Relaxed structures: W2SSe2Te

The amount of Br in W2SSe2Te was varied, by putting it in place of one Se atom (site 3 of 4) in cells of 36 and 12 atoms. In each cell the atoms and the lattice relaxed.

W2SSe2Te (P3m1), relaxed in rev-vdW-DF2 (VASP):
{"group": "P3m1", "cell": {"a": 3.324, "c": 26.37}, "sites": [["S", "1a", 0, 0, 0.4393], ["S", "1a", 0, 0, 0.9395], ["Se", "1a", 0, 0, 0.3178], ["Se", "1c", "2/3", "1/3", 0.0563], ["Se", "1c", "2/3", "1/3", 0.5566], ["Se", "1c", "2/3", "1/3", 0.684], ["Te", "1a", 0, 0, 0.8095], ["Te", "1c", "2/3", "1/3", 0.1924], ["W", "1a", 0, 0, 0.1197], ["W", "1a", 0, 0, 0.6203], ["W", "1c", "2/3", "1/3", 0.3819], ["W", "1c", "2/3", "1/3", 0.8827]]}

W2SSe2Te (P3m1), relaxed in r2SCAN+rVV10 (VASP):
{"group": "P3m1", "cell": {"a": 3.32, "c": 26.544}, "sites": [["S", "1a", 0, 0, 0.4385], ["S", "1a", 0, 0, 0.9387], ["Se", "1a", 0, 0, 0.3192], ["Se", "1c", "2/3", "1/3", 0.0573], ["Se", "1c", "2/3", "1/3", 0.5576], ["Se", "1c", "2/3", "1/3", 0.6825], ["Te", "1a", 0, 0, 0.811], ["Te", "1c", "2/3", "1/3", 0.1908], ["W", "1a", 0, 0, 0.1194], ["W", "1a", 0, 0, 0.6201], ["W", "1c", "2/3", "1/3", 0.3821], ["W", "1c", "2/3", "1/3", 0.8828]]}

W2SSe2Te (P3m1), relaxed in vdW-DF-C09 (SIESTA):
{"group": "P3m1", "cell": {"a": 3.319, "c": 25.852}, "sites": [["S", "1a", 0, 0, 0.4407], ["S", "1a", 0, 0, 0.941], ["Se", "1a", 0, 0, 0.3161], ["Se", "1c", "2/3", "1/3", 0.0546], ["Se", "1c", "2/3", "1/3", 0.5548], ["Se", "1c", "2/3", "1/3", 0.6857], ["Te", "1a", 0, 0, 0.8075], ["Te", "1c", "2/3", "1/3", 0.1945], ["W", "1a", 0, 0, 0.1197], ["W", "1a", 0, 0, 0.6203], ["W", "1c", "2/3", "1/3", 0.3822], ["W", "1c", "2/3", "1/3", 0.883]]}

Br substituting for Se (site 3 of 4) in W2SSe2Te (P3m1), 8.33% Br, relaxed in rev-vdW-DF2 (VASP):
{"group": "P31m", "cell": {"a": 5.759, "c": 26.415}, "sites": [["Br", "1a", 0, 0, 0.6837], ["S", "1a", 0, 0, 0.0608], ["S", "1a", 0, 0, 0.5631], ["S", "2b", "1/3", "2/3", 0.0608], ["S", "2b", "1/3", "2/3", 0.5583], ["Se", "2b", "1/3", "2/3", 0.6827], ["Se", "3c", 0, 0.3331, 0.4429], ["Se", "3c", 0, 0.3335, 0.3158], ["Se", "3c", 0, 0.3337, 0.9443], ["Te", "1a", 0, 0, 0.1905], ["Te", "2b", "1/3", "2/3", 0.1905], ["Te", "3c", 0, 0.3331, 0.8084], ["W", "1a", 0, 0, 0.3792], ["W", "1a", 0, 0, 0.8811], ["W", "2b", "1/3", "2/3", 0.3793], ["W", "2b", "1/3", "2/3", 0.881], ["W", "3c", 0, 0.3334, 0.1174], ["W", "3c", 0, 0.35, 0.6167]]}

Br substituting for Se (site 3 of 4) in W2SSe2Te (P3m1), 8.33% Br, relaxed in r2SCAN+rVV10 (VASP):
{"group": "P31m", "cell": {"a": 5.756, "c": 26.572}, "sites": [["Br", "1a", 0, 0, 0.6827], ["S", "1a", 0, 0, 0.0615], ["S", "1a", 0, 0, 0.5641], ["S", "2b", "1/3", "2/3", 0.0615], ["S", "2b", "1/3", "2/3", 0.5592], ["Se", "2b", "1/3", "2/3", 0.6811], ["Se", "3c", 0, 0.3331, 0.4419], ["Se", "3c", 0, 0.3335, 0.3173], ["Se", "3c", 0, 0.3336, 0.9432], ["Te", "1a", 0, 0, 0.1889], ["Te", "2b", "1/3", "2/3", 0.1889], ["Te", "3c", 0, 0.3332, 0.81], ["W", "1a", 0, 0, 0.3795], ["W", "1a", 0, 0, 0.8813], ["W", "2b", "1/3", "2/3", 0.3796], ["W", "2b", "1/3", "2/3", 0.8812], ["W", "3c", 0, 0.3334, 0.1173], ["W", "3c", 0, 0.3504, 0.6166]]}

Br substituting for Se (site 3 of 4) in W2SSe2Te (P3m1), 8.33% Br, relaxed in vdW-DF-C09 (SIESTA):
{"group": "P31m", "cell": {"a": 5.748, "c": 25.88}, "sites": [["Br", "1a", 0, 0, 0.6848], ["S", "1a", 0, 0, 0.0592], ["S", "1a", 0, 0, 0.5613], ["S", "2b", "1/3", "2/3", 0.0592], ["S", "2b", "1/3", "2/3", 0.5571], ["Se", "2b", "1/3", "2/3", 0.6845], ["Se", "3c", 0, 0.333, 0.445], ["Se", "3c", 0, 0.3335, 0.3142], ["Se", "3c", 0, 0.3337, 0.946], ["Te", "1a", 0, 0, 0.1924], ["Te", "2b", "1/3", "2/3", 0.1924], ["Te", "3c", 0, 0.3332, 0.8061], ["W", "1a", 0, 0, 0.3795], ["W", "1a", 0, 0, 0.881], ["W", "2b", "1/3", "2/3", 0.3796], ["W", "2b", "1/3", "2/3", 0.8808], ["W", "3c", 0, 0.3334, 0.117], ["W", "3c", 0, 0.3482, 0.6166]]}

Br substituting for Se (site 3 of 4) in W2SSe2Te (P3m1), 25% Br, spin-polarized, relaxed in rev-vdW-DF2 (VASP):
12
Lattice="1.6594 -2.8742 0 -3.3189 0 0 0 0 -26.7649" pbc="T T T"
S 0 -1.916 -25.095
W -1.659 -0.958 -23.6
Te 0 -1.916 -21.666
Se -1.659 -0.958 -18.362
W 0 -1.916 -16.682
Se -1.659 -0.958 -14.999
S 0 -1.916 -11.886
W -1.659 -0.958 -10.41
Br 0 -1.916 -8.466
Te -1.659 -0.958 -4.98
W 0 -1.916 -3.057
Se -1.659 -0.958 -1.387

Br substituting for Se (site 3 of 4) in W2SSe2Te (P3m1), 25% Br, spin-polarized, relaxed in vdW-DF-C09 (SIESTA):
12
Lattice="1.6558 -2.8679 0 -3.3116 0 0 0 0 -26.1905" pbc="T T T"
S 0 -1.912 -24.602
W -1.656 -0.956 -23.104
Te 0 -1.912 -21.148
Se -1.656 -0.956 -18.003
W 0 -1.912 -16.31
Se -1.656 -0.956 -14.612
S 0 -1.912 -11.661
W -1.656 -0.956 -10.181
Br 0 -1.912 -8.24
Te -1.656 -0.956 -4.95
W 0 -1.912 -3.009
Se -1.656 -0.956 -1.324
